Relaxed structures: SiO2

Films of SiO2 with (110) faces were cut to different thicknesses. Each has the bulk's composition, and bare surfaces. The in-plane lattice was held at the bulk's, and all atoms relaxed.

The (110) surface of SiO2 (I-42d), 7.1 Å film, relaxed in PBE (VASP):
12
Lattice="5.132 0.0003 0 -0.1794 5.1288 0 0 0 19.492" pbc="T T F"
O 4.803 0.879 6.516
Si -0.048 2.139 7.331
O 1.385 2.832 7.631
O 3.998 2.948 8.231
Si 2.492 2.737 8.824
O 2.319 1.289 9.529
O 2.229 3.853 9.963
Si 2.581 0.172 10.668
O 4.087 0.384 11.261
O 1.475 0.268 11.861
Si -0.138 4.703 12.161
O 4.713 3.443 12.976

The (110) surface of SiO2 (I-42d), 8.9 Å film, relaxed in PBE (VASP):
15
Lattice="5.132 0.0003 0 -0.1794 5.1288 0 0 0 21.2743" pbc="T T F"
O 4.742 0.833 6.464
Si 5.015 2.075 7.31
O 1.311 2.763 7.644
O 3.924 2.865 8.223
Si 2.427 2.615 8.822
O 2.278 1.124 9.449
O 2.172 3.684 10.017
Si 2.518 0.046 10.637
O 4.002 0.265 11.257
O 1.432 0.249 11.825
Si 5.079 0.048 12.453
O 4.703 3.671 13.051
O 4.893 1.157 13.631
Si 0.399 2.609 13.964
O 1.63 2.925 14.81

The (110) surface of SiO2 (I-42d), 10.7 Å film, relaxed in PBE (VASP):
18
Lattice="5.132 0.0003 0 -0.1794 5.1288 0 0 0 23.0566" pbc="T T F"
O 4.792 0.875 6.46
Si -0.068 2.116 7.306
O 1.361 2.804 7.641
O 3.973 2.909 8.215
Si 2.478 2.663 8.818
O 2.33 1.177 9.456
O 2.224 3.737 10.009
Si 2.597 0.093 10.632
O 4.107 0.295 11.203
O 1.541 0.294 11.854
Si 0.031 0.093 12.425
O 4.79 3.737 13.048
O 4.896 1.177 13.6
Si -0.088 2.663 14.239
O 1.407 2.909 14.842
O 3.927 2.804 15.416
Si 2.498 2.116 15.751
O 2.226 0.875 16.596

The (110) surface of SiO2 (I-42d), 12.5 Å film, relaxed in PBE (VASP):
21
Lattice="5.132 0.0003 0 -0.1794 5.1288 0 0 0 24.839" pbc="T T F"
O 4.748 0.828 6.456
Si 5.021 2.067 7.305
O 1.317 2.753 7.641
O 3.93 2.857 8.217
Si 2.434 2.612 8.818
O 2.285 1.125 9.456
O 2.18 3.685 10.009
Si 2.551 0.042 10.632
O 4.059 0.246 11.207
O 1.493 0.243 11.852
Si 5.118 0.013 12.419
O 4.762 3.628 12.987
O 4.849 1.064 13.632
Si 5 2.578 14.207
O 1.346 2.821 14.83
O 3.908 2.806 15.383
Si 2.428 2.605 16.021
O 2.235 1.101 16.622
O 2.248 3.716 17.198
Si 3.063 0.039 17.534
O 4.291 0.355 18.383
